Relaxed structures from a DFT study of Sb on Se's site in As2Se3 (P21/c)

They can include metastable forms and reference structures, such as a clean host or a free molecule. Learned potentials proposed many of the starting structures, and made any amorphous part.

A periodic cell (As24SbSe35, charge +2, net moment 1 μB), relaxed in HSE06:
60
Lattice="0 9.9959 0 0.1042 0 12.0943 12.9675 0 0.0064" pbc="T T T"
As 12.469 6.662 0.121
As 3.9 6.834 0.06
As 8.183 6.742 0.163
Se 0.193 8.662 1.222
Se 8.912 8.773 1.176
Se 4.212 8.833 1.353
Se 10.537 1.951 1.486
Se 1.785 2.101 1.484
Se 6.124 2.1 1.518
Se 2.381 5.738 1.617
Se 10.92 5.825 1.798
Se 6.578 6.02 1.832
As 1.802 7.742 2.723
As 6.012 8.109 2.843
As 10.39 7.909 2.861
As 0.234 3.034 3.065
As 9.116 2.971 3.171
As 4.892 3.297 3.208
Se 8.527 0.899 4.216
Se 3.898 1.349 4.239
Se 12.953 1 4.275
Se 1.871 4.262 4.558
Se 8.947 6.985 4.572
Se 4.708 7.102 4.6
Sb 0.291 6.422 4.778
Se 10.643 3.774 4.862
Se 6.501 3.873 4.879
As 7.026 1.788 5.898
As 11.333 1.759 5.922
As 2.557 2.214 6.024
As 10.371 8.178 6.149
As 6.101 8.277 6.216
As 1.832 8.098 6.258
Se 11.119 6.136 7.19
Se 6.698 6.214 7.248
Se 2.592 6.107 7.299
Se 8.431 2.906 7.54
Se 12.654 2.98 7.553
Se 4.093 3.13 7.586
Se 0.281 8.983 7.884
Se 8.951 9.006 7.897
Se 4.556 9.101 7.881
As 8.286 6.922 8.898
As 12.663 6.914 8.912
As 4.123 7.009 8.942
As 7.039 1.938 9.276
As 11.321 1.904 9.273
As 2.659 2.047 9.271
Se 6.503 4.048 10.278
Se 10.739 4.006 10.257
Se 2.052 4.117 10.286
Se 11.227 7.885 10.602
Se 2.594 7.983 10.569
Se 6.955 7.974 10.627
Se 8.599 1.144 10.934
Se 12.939 1.161 10.901
Se 4.225 1.255 10.923
As 0.507 3.237 11.921
As 4.914 3.292 11.943
As 9.25 3.183 11.976

A periodic cell (As24SbSe35, charge +1), relaxed in HSE06:
60
Lattice="0 9.9959 0 0.1042 0 12.0943 12.9675 0 0.0064" pbc="T T T"
As 8.192 6.769 0.14
As 3.972 6.857 0.058
As 12.471 6.705 0.154
Se 0.184 8.691 1.244
Se 8.906 8.785 1.195
Se 4.482 8.879 1.191
Se 10.516 1.962 1.5
Se 1.805 2.1 1.481
Se 6.118 2.108 1.52
Se 2.455 5.842 1.664
Se 10.913 5.829 1.81
Se 6.632 5.995 1.826
As 1.823 7.82 2.796
As 6.079 8.099 2.824
As 10.383 7.905 2.879
As 0.287 3.054 3.083
As 9.112 2.982 3.198
As 4.873 3.302 3.206
Se 8.495 0.903 4.22
Se 3.901 1.339 4.235
Se 12.961 1.009 4.278
Se 1.933 4.252 4.53
Sb 0.306 6.453 4.616
Se 8.949 6.951 4.578
Se 4.699 7.111 4.556
Se 10.642 3.751 4.894
Se 6.472 3.869 4.893
As 11.329 1.722 5.928
As 7.002 1.782 5.909
As 2.545 2.218 6.008
As 1.774 8.084 6.22
As 10.387 8.093 6.181
As 6.094 8.268 6.183
Se 6.714 6.225 7.233
Se 2.561 6.115 7.275
Se 10.993 6.074 7.292
Se 8.414 2.892 7.553
Se 12.64 2.939 7.569
Se 4.076 3.13 7.587
Se 0.212 8.928 7.866
Se 8.946 9.014 7.883
Se 4.56 9.089 7.861
As 8.287 6.946 8.907
As 12.583 6.87 8.921
As 4.096 7.009 8.925
As 7.016 1.932 9.289
As 11.315 1.868 9.295
As 2.649 2.043 9.269
Se 10.734 3.981 10.263
Se 2.044 4.118 10.279
Se 6.482 4.053 10.273
Se 11.216 7.903 10.63
Se 2.618 7.986 10.574
Se 6.947 8.009 10.618
Se 12.939 1.149 10.924
Se 4.215 1.249 10.917
Se 8.565 1.142 10.96
As 0.517 3.233 11.926
As 4.899 3.292 11.94
As 9.238 3.185 11.985

A periodic cell (As24SbSe35, charge -1), relaxed in HSE06:
60
Lattice="0 9.9959 0 0.1042 0 12.0943 12.9675 0 0.0064" pbc="T T T"
As 3.835 6.775 0.12
As 8.154 6.779 0.143
As 12.429 6.77 0.116
Se 0.087 8.816 1.111
Se 4.532 8.8 1.15
Se 8.806 8.787 1.203
Se 1.889 2.096 1.505
Se 6.209 2.079 1.484
Se 10.538 2.058 1.481
Se 6.626 5.931 1.842
Se 10.94 5.912 1.833
Se 2.28 5.998 1.802
As 1.597 8.044 2.829
As 6.052 8.031 2.838
As 10.457 8.014 2.874
As 9.142 3.036 3.209
As 0.49 3.094 3.238
As 4.825 3.071 3.213
Se 8.546 0.932 4.193
Se 12.905 0.936 4.203
Se 4.243 0.956 4.186
Sb 0.042 6.757 4.55
Se 9.029 7.05 4.577
Se 4.633 7.073 4.56
Se 2.016 3.827 4.934
Se 6.396 3.807 4.879
Se 10.702 3.763 4.893
As 2.734 1.734 5.901
As 11.382 1.708 5.906
As 7.04 1.754 5.904
As 1.591 8.212 6.183
As 6.048 8.241 6.166
As 10.465 8.191 6.173
Se 6.688 6.203 7.214
Se 2.367 6.246 7.258
Se 11.012 6.154 7.278
Se 4.119 2.941 7.517
Se 8.436 2.927 7.523
Se 12.755 2.91 7.526
Se 4.562 9.09 7.877
Se 8.85 9.058 7.86
Se 0.143 9.068 7.951
As 3.977 7.002 8.889
As 8.253 6.984 8.875
As 12.553 6.968 8.936
As 2.743 1.952 9.249
As 7.053 1.934 9.254
As 11.381 1.932 9.268
Se 6.482 4.049 10.237
Se 10.776 4.043 10.24
Se 2.161 4.06 10.238
Se 11.118 7.947 10.622
Se 2.572 7.979 10.606
Se 6.871 7.962 10.614
Se 4.298 1.203 10.93
Se 8.608 1.18 10.933
Se 12.955 1.217 10.94
As 9.257 3.234 11.946
As 4.947 3.26 11.938
As 0.639 3.271 11.953

A periodic cell (As24SbSe35, net moment 1 μB), relaxed in HSE06:
60
Lattice="0 9.9959 0 0.1042 0 12.0943 12.9675 0 0.0064" pbc="T T T"
As 3.872 6.793 0.128
As 12.435 6.753 0.14
As 8.154 6.761 0.158
Se 0.101 8.805 1.125
Se 4.532 8.834 1.149
Se 8.831 8.798 1.183
Se 10.534 2.032 1.483
Se 1.896 2.067 1.478
Se 6.204 2.077 1.488
Se 10.92 5.882 1.836
Se 2.321 5.966 1.806
Se 6.626 5.947 1.86
As 1.703 8.058 2.768
As 6.051 8.059 2.841
As 10.382 7.981 2.857
As 0.476 3.039 3.184
As 9.142 3.023 3.204
As 4.83 3.091 3.209
Se 8.546 0.926 4.2
Se 12.899 0.931 4.213
Se 4.196 0.999 4.199
Sb 0.112 6.871 4.556
Se 8.978 7.016 4.579
Se 4.632 7.101 4.564
Se 2.006 3.87 4.845
Se 6.405 3.814 4.876
Se 10.697 3.775 4.883
As 11.369 1.733 5.911
As 2.701 1.827 5.912
As 7.042 1.764 5.905
As 10.382 8.169 6.202
As 1.66 8.282 6.248
As 6.05 8.255 6.178
Se 6.694 6.206 7.21
Se 2.398 6.251 7.229
Se 11.006 6.138 7.277
Se 8.439 2.929 7.527
Se 12.746 2.929 7.526
Se 4.105 2.986 7.523
Se 8.877 9.037 7.899
Se 4.577 9.09 7.906
Se 0.129 9.061 7.96
As 8.252 6.943 8.892
As 12.559 6.946 8.934
As 3.99 6.994 8.889
As 2.729 1.972 9.249
As 7.047 1.949 9.257
As 11.376 1.935 9.265
Se 2.146 4.072 10.246
Se 6.49 4.059 10.248
Se 10.782 4.041 10.25
Se 11.141 7.929 10.631
Se 2.591 7.972 10.607
Se 6.885 7.958 10.618
Se 4.291 1.221 10.921
Se 8.605 1.184 10.928
Se 12.954 1.209 10.927
As 0.627 3.258 11.946
As 4.949 3.267 11.944
As 9.263 3.226 11.955

A periodic cell (As24SbSe35, charge +3), relaxed in DD-RSH-CAM:
60
Lattice="0 9.9959 0 0.1042 0 12.0943 12.9675 0 0.0064" pbc="T T T"
As 3.807 6.649 0.008
As 8.123 6.773 0.175
As 12.528 6.781 0.265
Se 0.377 8.836 1.189
Se 8.772 8.837 1.181
Se 4.095 8.724 1.323
Se 6.3 1.916 1.422
Se 1.878 2.038 1.378
Se 10.589 2.076 1.459
Se 2.339 5.764 1.711
Se 6.529 5.969 1.819
Se 11.023 6.013 1.984
As 2.095 7.974 2.624
As 5.991 8.033 2.859
As 10.324 8.132 2.862
As 4.898 2.923 3.126
As 0.521 3.029 3.09
As 9.085 3.009 3.108
Se 4.266 0.863 4.207
Se 8.622 0.927 4.19
Se 12.822 1.002 4.173
Se 2.232 3.779 4.644
Se 4.697 7.013 4.586
Se 8.957 7.127 4.609
Se 6.403 3.759 4.81
Se 10.525 3.869 4.87
Sb 12.947 5.658 5.774
As 2.739 1.782 5.873
As 7.085 1.757 5.891
As 11.338 1.859 5.871
As 1.22 8.255 6.026
As 6.022 8.265 6.201
As 10.302 8.343 6.22
Se 2.286 6.33 6.983
Se 6.625 6.206 7.237
Se 12.777 3.083 7.436
Se 10.978 6.315 7.436
Se 4.149 2.958 7.462
Se 8.446 2.992 7.483
Se 4.414 9.063 7.844
Se 8.79 9.078 7.934
Se 0.186 9.18 7.988
As 3.872 7.006 8.843
As 8.144 6.971 8.919
As 12.64 7.143 9.116
As 7.143 1.948 9.232
As 2.769 2.009 9.217
As 11.32 2.114 9.231
Se 2.217 4.106 10.239
Se 6.545 4.025 10.253
Se 10.837 4.2 10.276
Se 2.513 7.956 10.574
Se 6.816 7.962 10.675
Se 8.809 1.236 10.838
Se 12.898 1.273 10.837
Se 11.217 8.038 10.807
Se 4.321 1.189 10.867
As 5.034 3.182 11.945
As 0.622 3.291 11.878
As 9.313 3.278 11.94

A periodic cell (As24SbSe35, charge +2, net moment 1 μB), relaxed in DD-RSH-CAM:
60
Lattice="0 9.9959 0 0.1042 0 12.0943 12.9675 0 0.0064" pbc="T T T"
As 12.469 6.664 0.122
As 3.904 6.837 0.061
As 8.183 6.744 0.164
Se 0.191 8.664 1.222
Se 8.912 8.774 1.177
Se 4.217 8.836 1.352
Se 10.535 1.949 1.486
Se 1.785 2.099 1.482
Se 6.124 2.1 1.517
Se 2.384 5.741 1.616
Se 10.918 5.826 1.798
Se 6.577 6.022 1.831
As 1.802 7.743 2.721
As 6.012 8.11 2.844
As 10.388 7.909 2.861
As 0.235 3.033 3.063
As 9.117 2.971 3.17
As 4.893 3.298 3.207
Se 8.526 0.901 4.216
Se 3.899 1.35 4.237
Se 12.953 1 4.275
Se 1.87 4.258 4.555
Se 8.948 6.984 4.573
Se 4.708 7.103 4.6
Sb 0.289 6.422 4.775
Se 10.644 3.775 4.861
Se 6.501 3.874 4.878
As 7.025 1.789 5.897
As 11.333 1.76 5.921
As 2.557 2.212 6.023
As 10.371 8.173 6.152
As 6.102 8.275 6.217
As 1.833 8.103 6.262
Se 11.114 6.133 7.198
Se 6.697 6.213 7.25
Se 2.592 6.11 7.299
Se 8.429 2.907 7.54
Se 12.653 2.981 7.553
Se 4.091 3.132 7.586
Se 0.279 8.983 7.887
Se 8.95 9.005 7.897
Se 4.558 9.099 7.882
As 8.284 6.922 8.899
As 12.661 6.914 8.914
As 4.124 7.008 8.943
As 7.04 1.937 9.275
As 11.322 1.903 9.273
As 2.66 2.046 9.271
Se 6.503 4.046 10.277
Se 10.739 4.004 10.257
Se 2.051 4.114 10.285
Se 11.226 7.887 10.604
Se 2.597 7.984 10.569
Se 6.956 7.975 10.627
Se 8.6 1.142 10.932
Se 12.94 1.16 10.899
Se 4.226 1.253 10.921
As 0.507 3.235 11.921
As 4.913 3.291 11.941
As 9.249 3.181 11.975

A periodic cell (As24SbSe35, charge +1), relaxed in DD-RSH-CAM:
60
Lattice="0 9.9959 0 0.1042 0 12.0943 12.9675 0 0.0064" pbc="T T T"
As 8.193 6.771 0.141
As 3.974 6.859 0.059
As 12.471 6.708 0.154
Se 0.184 8.694 1.242
Se 8.906 8.787 1.196
Se 4.481 8.88 1.192
Se 10.514 1.96 1.5
Se 1.804 2.098 1.48
Se 6.117 2.107 1.52
Se 2.458 5.846 1.666
Se 10.912 5.831 1.808
Se 6.632 5.997 1.825
As 1.824 7.823 2.792
As 6.078 8.1 2.824
As 10.382 7.906 2.88
As 0.288 3.052 3.082
As 9.112 2.982 3.197
As 4.875 3.302 3.205
Se 8.494 0.905 4.219
Se 3.902 1.34 4.234
Se 12.961 1.009 4.277
Se 1.931 4.249 4.53
Sb 0.3 6.453 4.616
Se 8.95 6.949 4.578
Se 4.698 7.111 4.556
Se 10.642 3.751 4.893
Se 6.473 3.871 4.892
As 11.33 1.723 5.927
As 7.001 1.784 5.908
As 2.545 2.215 6.008
As 1.774 8.088 6.224
As 10.388 8.089 6.184
As 6.094 8.266 6.184
Se 6.714 6.224 7.235
Se 2.562 6.117 7.276
Se 10.992 6.071 7.296
Se 8.413 2.892 7.553
Se 12.639 2.939 7.568
Se 4.074 3.131 7.586
Se 0.212 8.928 7.869
Se 8.947 9.013 7.884
Se 4.561 9.087 7.862
As 8.286 6.946 8.908
As 12.582 6.87 8.923
As 4.097 7.008 8.926
As 7.016 1.932 9.288
As 11.316 1.867 9.295
As 2.65 2.043 9.269
Se 10.734 3.979 10.263
Se 2.042 4.116 10.278
Se 6.481 4.051 10.272
Se 11.217 7.905 10.631
Se 2.62 7.987 10.574
Se 6.948 8.011 10.618
Se 12.94 1.148 10.922
Se 4.216 1.248 10.915
Se 8.565 1.141 10.958
As 0.517 3.23 11.925
As 4.899 3.29 11.939
As 9.237 3.183 11.984

A periodic cell (As24SbSe35, charge -1), relaxed in DD-RSH-CAM:
60
Lattice="0 9.9959 0 0.1042 0 12.0943 12.9675 0 0.0064" pbc="T T T"
As 3.837 6.777 0.119
As 8.154 6.781 0.144
As 12.43 6.773 0.116
Se 0.086 8.817 1.112
Se 4.532 8.801 1.151
Se 8.806 8.787 1.205
Se 1.887 2.095 1.505
Se 6.207 2.078 1.483
Se 10.536 2.057 1.481
Se 6.627 5.933 1.842
Se 10.94 5.916 1.832
Se 2.282 6.001 1.801
As 1.597 8.046 2.828
As 6.051 8.032 2.839
As 10.454 8.015 2.875
As 9.143 3.037 3.208
As 0.491 3.095 3.238
As 4.826 3.072 3.212
Se 8.546 0.934 4.192
Se 12.905 0.938 4.203
Se 4.243 0.958 4.186
Sb 0.04 6.749 4.551
Se 9.029 7.049 4.577
Se 4.635 7.072 4.561
Se 2.016 3.828 4.933
Se 6.396 3.808 4.878
Se 10.702 3.763 4.892
As 2.735 1.735 5.9
As 11.382 1.71 5.905
As 7.04 1.756 5.903
As 1.594 8.21 6.187
As 6.048 8.239 6.167
As 10.464 8.189 6.174
Se 6.687 6.202 7.215
Se 2.369 6.244 7.261
Se 11.01 6.153 7.281
Se 4.117 2.942 7.516
Se 8.435 2.928 7.523
Se 12.753 2.911 7.526
Se 4.562 9.088 7.877
Se 8.85 9.055 7.86
Se 0.145 9.066 7.951
As 3.977 7.001 8.891
As 8.251 6.983 8.876
As 12.551 6.968 8.937
As 2.744 1.952 9.248
As 7.054 1.934 9.253
As 11.383 1.932 9.267
Se 6.482 4.047 10.237
Se 10.775 4.041 10.239
Se 2.16 4.059 10.238
Se 11.119 7.949 10.622
Se 2.574 7.98 10.607
Se 6.872 7.964 10.615
Se 4.299 1.202 10.929
Se 8.609 1.179 10.932
Se 12.956 1.216 10.939
As 9.256 3.231 11.945
As 4.947 3.257 11.937
As 0.639 3.269 11.952

A periodic cell (As24SbSe35, net moment 1 μB), relaxed in DD-RSH-CAM:
60
Lattice="0 9.9959 0 0.1042 0 12.0943 12.9675 0 0.0064" pbc="T T T"
As 3.873 6.796 0.129
As 12.435 6.756 0.141
As 8.154 6.763 0.159
Se 0.101 8.807 1.125
Se 4.533 8.835 1.15
Se 8.831 8.799 1.185
Se 10.533 2.031 1.483
Se 1.894 2.066 1.478
Se 6.203 2.075 1.487
Se 10.92 5.883 1.835
Se 2.323 5.969 1.806
Se 6.626 5.948 1.86
As 1.703 8.06 2.767
As 6.05 8.06 2.841
As 10.382 7.981 2.858
As 0.476 3.04 3.183
As 9.143 3.024 3.204
As 4.831 3.092 3.208
Se 8.545 0.927 4.199
Se 12.899 0.932 4.213
Se 4.195 1.001 4.199
Sb 0.106 6.863 4.556
Se 8.979 7.015 4.579
Se 4.633 7.101 4.564
Se 2.006 3.872 4.844
Se 6.405 3.815 4.875
Se 10.697 3.776 4.882
As 11.369 1.735 5.91
As 2.701 1.828 5.911
As 7.041 1.766 5.904
As 10.382 8.166 6.203
As 1.661 8.282 6.249
As 6.05 8.253 6.179
Se 6.693 6.205 7.212
Se 2.399 6.252 7.23
Se 11.005 6.136 7.281
Se 8.438 2.931 7.526
Se 12.745 2.93 7.525
Se 4.103 2.987 7.523
Se 8.877 9.034 7.899
Se 4.579 9.088 7.907
Se 0.13 9.059 7.961
As 8.251 6.943 8.893
As 12.558 6.946 8.935
As 3.99 6.993 8.89
As 2.73 1.972 9.249
As 7.048 1.948 9.256
As 11.377 1.935 9.265
Se 10.781 4.039 10.25
Se 2.146 4.07 10.246
Se 6.49 4.058 10.248
Se 11.142 7.931 10.632
Se 2.593 7.973 10.607
Se 6.887 7.959 10.618
Se 4.291 1.22 10.919
Se 8.605 1.183 10.927
Se 12.955 1.208 10.926
As 0.627 3.256 11.945
As 4.949 3.265 11.943
As 9.263 3.224 11.954
